BaNiZnAs2 (I-4m2)

This crystal was built from BaCuZnAs2 (I-4m2) by replacing Cu by Ni.

How was it computed?
We optimised the atoms and lattice with plane-wave r2SCAN in our DFT code, keeping the symmetry. For comparison we relaxed it with PBEsol (our DFT code).

Computing times, on virtual CPUs of a shared Intel Xeon server
Method | k-points | One run
r2SCAN (our DFT code) | 10×10×10 | 2.8 min on 1 CPU
PBEsol (our DFT code) | 10×10×10 | 98 s on 1 CPU
rSCAN (VASP) | 10×10×10 | not given
MS-B86bl (VASP) | 10×10×10 | not given
HSE06 (our DFT code) | 8×8×8 | 2 min on 6 CPUs
HISS+SOC (our DFT code) | 8×8×8 | 6.9 min on 16 CPUs
PBEsol+DMFT (w2dynamics) | 10×10×10 | not given
One run is the wall time to compute the 5-atom cell from scratch, at fixed geometry with those k-points, plus any analysis of its bands, orbitals and charges, which differs between methods. DMFT's k-points and times are for primitive cells, which can have fewer atoms, and one run covers its bands and all the iterations of its loop.

The properties listed below are for a state with no moment on Ni. The plasma energy is the unscreened one, from the bands' slopes on the Fermi surface, which was sampled on a fine grid of its own, and not on the k-mesh. It is not the plasmon's energy, which is shifted by transitions between bands. Among metals that have been measured, Drude fits to optical data mostly come within 10% of such values for simple and noble metals. They are up to about 40% lower for transition metals and their compounds, and lower still for strongly correlated ones. The mean over directions is a root mean square. The resistivity is only the part that phonons cause in a perfect, ordered crystal, by the Boltzmann equation with harmonic phonons and no thermal expansion. In tests, half of 74 compounds measured 1.1 to 2 times r2SCAN's value, or 1.2 to 2.1 times PBEsol's, in part from their defects. A quarter measured more, carbides often several times as much, and a few about a third less than was computed. With a mean free path under about 3 nm a real metal's resistivity begins to saturate. That is left out, and may be why PBEsol puts titanium's and vanadium's about 25% high. Vanadium's is 60% high in r2SCAN, which makes its coupling too strong. The mean over directions is the inverse of the mean conductivity, and is near a polycrystal's value.

Where are the atoms?
data_BaNiZnAs2
_symmetry_space_group_name_H-M 'I-4m2'
_symmetry_Int_Tables_number 119
_cell_length_a 4.089
_cell_length_b 4.089
_cell_length_c 12.69
_cell_angle_alpha 90
_cell_angle_beta 90
_cell_angle_gamma 90
loop_
_atom_site_label
_atom_site_fract_x
_atom_site_fract_y
_atom_site_fract_z
Ni1 0.5 0 0.25
Zn1 0 0.5 0.25
As1 0 0 0.3564
Ba1 0 0 0

What does the calculation predict?
Method | Formation energy (eV/atom) | Volume per atom (Å³) | Resistivity from phonons at 300 K (mean over directions), in μΩ cm | Drude plasma energy (mean over directions), in eV
r2SCAN | −0.697 | 21.22 | 56.1 | 3.77
PBEsol | −0.610 | 20.25 | 58.0 | 3.88

It has no band gap in r2SCAN, and the states at the Fermi level are mainly As p and Ni d. It has none in HSE06 or HISS+SOC either. Dynamical mean-field theory (PBEsol+DMFT in w2dynamics; U = 8.5 eV and J = 0.93 eV on Ni d; a static U of 2 eV on As p) describes the paramagnet at 600 K. Such results depend on U and J, and some true Mott insulators stay metals. The paramagnet is a Fermi liquid. It has a mass enhancement of 1.4 and no large unscreened d moment.

What is known of its stability?
At 0 K, r2SCAN finds no imaginary vibration in a supercell of 135 atoms, though the machine-learned potential SevenNet-l3i5 finds it unstable, with imaginary vibration at the zone centre (down to 38i cm⁻¹).